Relaxed structures: In2GeSiO7

In In2GeSiO7, every Si atom was replaced by Sn or Hf. Each began in the structure of In2GeSiO7, and the atoms and the lattice relaxed within its symmetry.

In2GeSnO7 (Cm), relaxed in PBE (VASP) (doubtful):
{"group": "Cm", "cell": {"a": 6.709, "b": 9.115, "c": 5.267, "beta": 101.19}, "sites": [["Ge", "2a", 0.2248, 0, 0.4068], ["In", "4b", 0.4978, 0.1945, 0.9998], ["O", "2a", 0.0282, 0, 0.5767], ["O", "2a", 0.1092, 0.5, 0.2163], ["O", "2a", 0.435, 0, 0.6834], ["O", "4b", 0.2333, 0.1616, 0.218], ["O", "4b", 0.2519, 0.3138, 0.7947], ["Sn", "2a", 0.2368, 0.5, 0.5919]]}
